Computed properties of BaScAu (P4/nmm)

The starting structure is a calculated one from the Alexandria database (agm001044848).

The geometry is from r2SCAN (our DFT code, 500 eV cutoff) under symmetry constraints. Single-point runs followed with the hybrid HSE06 (our DFT code) and r2SCAN+SOC (our DFT code). Values from PBEsol (our DFT code) follow a separate relaxation.

Computing times, on virtual CPUs of a shared Intel Xeon server
Method | k-points | One run
r2SCAN (our DFT code) | 7×7×5 | 58 s on 1 CPU
r2SCAN (VASP) | 7×7×5 | not given
PBEsol (our DFT code) | 7×7×5 | 29 s on 1 CPU
r2SCAN+SOC (our DFT code) | 7×7×5 | 1.8 min on 1 CPU
HSE06 (our DFT code) | 7×7×5 | 56 s on 6 CPUs
HSE03+SOC (our DFT code) | 7×7×5 | 3.6 min on 16 CPUs
One run is the wall time to compute the 6-atom cell from scratch, at fixed geometry with those k-points, plus any analysis of its bands, orbitals and charges, which differs between methods.

HSE06 tends to make a metal's bands too wide and its moments too large, so a GGA is often nearer to measurement. The density of states is a broadened average over interpolated bands, and can be 20% or more from the value at the Fermi level itself.

The crystal is tetragonal, P4/nmm (No. 129, origin choice 1), with a = 4.882 Å, c = 7.590 Å. Its sites are Sc 2a (0, 0, 0); Ba 2c (1/2, 0, 0.374); Au 2c (0, 1/2, 0.179).

At 0 K, PBEsol finds no imaginary vibration at the zone centre.

Property | Method and value
Formation energy (eV/atom) | r2SCAN gives −0.565, PBEsol gives −0.516
Volume per atom (Å³) | r2SCAN gives 30.15, PBEsol gives 28.83
Bulk modulus (GPa) | PBEsol gives 42
Density of states at E_F (states/eV per atom) | r2SCAN gives 1.52, HSE06 gives 1.28, PBEsol gives 1.46, r2SCAN+SOC gives 1.38
Shear modulus (GPa) | PBEsol gives 12
Debye temperature from elasticity (K) | PBEsol gives 139
Highest phonon at Γ (cm⁻¹) | PBEsol gives 221

It has no band gap in r2SCAN. It has none in HSE06 or HSE03+SOC either.